Relaxed structures: BaNi2Ga5

In BaNi2Ga5, every Ni atom was replaced by Fe, Cu, Ru or Ir. Each began in the structure of BaNi2Ga5, and the atoms and the lattice relaxed within its symmetry.

BaNi2Ga5 (Immm), relaxed in PBEsol (our DFT code):
{"group": "Immm", "cell": {"a": 4.042, "b": 6.953, "c": 10.056}, "sites": [["Ba", "2a", 0, 0, 0], ["Ga", "2d", 0, 0.5, 0], ["Ga", "8l", 0, 0.1908, 0.3352], ["Ni", "4j", 0, 0.5, 0.2265]]}

BaNi2Ga5 (Immm), relaxed in optPBE-vdW (VASP):
{"group": "Immm", "cell": {"a": 4.15, "b": 7.083, "c": 10.297}, "sites": [["Ba", "2a", 0, 0, 0], ["Ga", "2d", 0, 0.5, 0], ["Ga", "8l", 0, 0.192, 0.3352], ["Ni", "4j", 0, 0.5, 0.2251]]}

BaNi2Ga5 (Immm), relaxed in HSE06 (our DFT code):
{"group": "Immm", "cell": {"a": 4.081, "b": 7.019, "c": 10.161}, "sites": [["Ba", "2a", 0, 0, 0], ["Ga", "2d", 0, 0.5, 0], ["Ga", "8l", 0, 0.19, 0.3327], ["Ni", "4j", 0, 0.5, 0.2248]]}

BaNi2Ga5 (Immm), relaxed in vdW-DF-cx (SIESTA):
{"group": "Immm", "cell": {"a": 4.091, "b": 7.005, "c": 10.087}, "sites": [["Ba", "2a", 0, 0, 0], ["Ga", "2d", 0, 0.5, 0], ["Ga", "8l", 0, 0.192, 0.3376], ["Ni", "4j", 0, 0.5, 0.2275]]}

BaFe2Ga5 (Immm), spin-polarized, relaxed in PBEsol (our DFT code):
{"group": "Immm", "cell": {"a": 4.045, "b": 6.934, "c": 10.359}, "sites": [["Ba", "2a", 0, 0, 0], ["Fe", "4j", 0, 0.5, 0.2214], ["Ga", "2d", 0, 0.5, 0], ["Ga", "8l", 0, 0.1902, 0.329]]}

BaFe2Ga5 (Immm), spin-polarized, relaxed in HSE06 (our DFT code):
{"group": "Immm", "cell": {"a": 4.167, "b": 7.338, "c": 10.449}, "sites": [["Ba", "2a", 0, 0, 0], ["Fe", "4j", 0, 0.5, 0.2283], ["Ga", "2d", 0, 0.5, 0], ["Ga", "8l", 0, 0.1859, 0.3438]]}

BaCu2Ga5 (Immm), relaxed in PBEsol (our DFT code):
{"group": "Immm", "cell": {"a": 4.138, "b": 7.079, "c": 9.978}, "sites": [["Ba", "2a", 0, 0, 0], ["Cu", "4j", 0, 0.5, 0.2363], ["Ga", "2d", 0, 0.5, 0], ["Ga", "8l", 0, 0.1883, 0.3466]]}

BaCu2Ga5 (Immm), relaxed in HSE06 (our DFT code):
{"group": "Immm", "cell": {"a": 4.187, "b": 7.212, "c": 10.098}, "sites": [["Ba", "2a", 0, 0, 0], ["Cu", "4j", 0, 0.5, 0.2374], ["Ga", "2d", 0, 0.5, 0], ["Ga", "8l", 0, 0.1867, 0.3472]]}

BaRu2Ga5 (Immm), relaxed in PBEsol (our DFT code):
{"group": "Immm", "cell": {"a": 4.051, "b": 7.136, "c": 10.581}, "sites": [["Ba", "2a", 0, 0, 0], ["Ga", "2d", 0, 0.5, 0], ["Ga", "8l", 0, 0.1943, 0.3414], ["Ru", "4j", 0, 0.5, 0.2258]]}

BaRu2Ga5 (Immm), relaxed in HSE06 (our DFT code):
{"group": "Immm", "cell": {"a": 4.317, "b": 7.156, "c": 10.919}, "sites": [["Ba", "2a", 0, 0, 0], ["Ga", "2d", 0, 0.5, 0], ["Ga", "8l", 0, 0.1855, 0.312], ["Ru", "4j", 0, 0.5, 0.2153]]}

BaIr2Ga5 (Immm), unstable to distortion according to a learned potential, relaxed in PBEsol (our DFT code):
{"group": "Immm", "cell": {"a": 4.136, "b": 7.145, "c": 10.509}, "sites": [["Ba", "2a", 0, 0, 0], ["Ga", "2d", 0, 0.5, 0], ["Ga", "8l", 0, 0.1956, 0.3402], ["Ir", "4j", 0, 0.5, 0.225]]}

BaIr2Ga5 (Immm), unstable to distortion according to a learned potential, relaxed in optPBE-vdW (VASP):
{"group": "Immm", "cell": {"a": 4.236, "b": 7.253, "c": 10.789}, "sites": [["Ba", "2a", 0, 0, 0], ["Ga", "2d", 0, 0.5, 0], ["Ga", "8l", 0, 0.1977, 0.3381], ["Ir", "4j", 0, 0.5, 0.2215]]}

BaIr2Ga5 (Immm), unstable to distortion according to a learned potential, relaxed in HSE06 (our DFT code):
{"group": "Immm", "cell": {"a": 4.228, "b": 7.207, "c": 10.864}, "sites": [["Ba", "2a", 0, 0, 0], ["Ga", "2d", 0, 0.5, 0], ["Ga", "8l", 0, 0.1938, 0.3238], ["Ir", "4j", 0, 0.5, 0.2158]]}

BaIr2Ga5 (Immm), unstable to distortion according to a learned potential, relaxed in vdW-DF-cx (SIESTA):
{"group": "Immm", "cell": {"a": 4.162, "b": 7.179, "c": 10.5}, "sites": [["Ba", "2a", 0, 0, 0], ["Ga", "2d", 0, 0.5, 0], ["Ga", "8l", 0, 0.1966, 0.3446], ["Ir", "4j", 0, 0.5, 0.2269]]}

BaIr2Ga5 (Immm), held on the lattice of BaNi2Ga5, relaxed in r2SCAN (our DFT code):
{"group": "Immm", "cell": {"a": 4.073, "b": 6.979, "c": 10.221}, "sites": [["Ba", "2a", 0, 0, 0], ["Ga", "2d", 0, 0.5, 0], ["Ga", "8l", 0, 0.194, 0.348], ["Ir", "4j", 0, 0.5, 0.2296]]}

BaIr2Ga5 (Immm), held on the lattice of BaNi2Ga5, relaxed in PBEsol (our DFT code):
{"group": "Immm", "cell": {"a": 4.042, "b": 6.953, "c": 10.056}, "sites": [["Ba", "2a", 0, 0, 0], ["Ga", "2d", 0, 0.5, 0], ["Ga", "8l", 0, 0.1933, 0.3517], ["Ir", "4j", 0, 0.5, 0.2331]]}

BaIr2Ga5 (Immm), held on the lattice of BaNi2Ga5, relaxed in HSE06 (our DFT code):
{"group": "Immm", "cell": {"a": 4.081, "b": 7.018, "c": 10.161}, "sites": [["Ba", "2a", 0, 0, 0], ["Ga", "2d", 0, 0.5, 0], ["Ga", "8l", 0, 0.194, 0.3467], ["Ir", "4j", 0, 0.5, 0.2302]]}
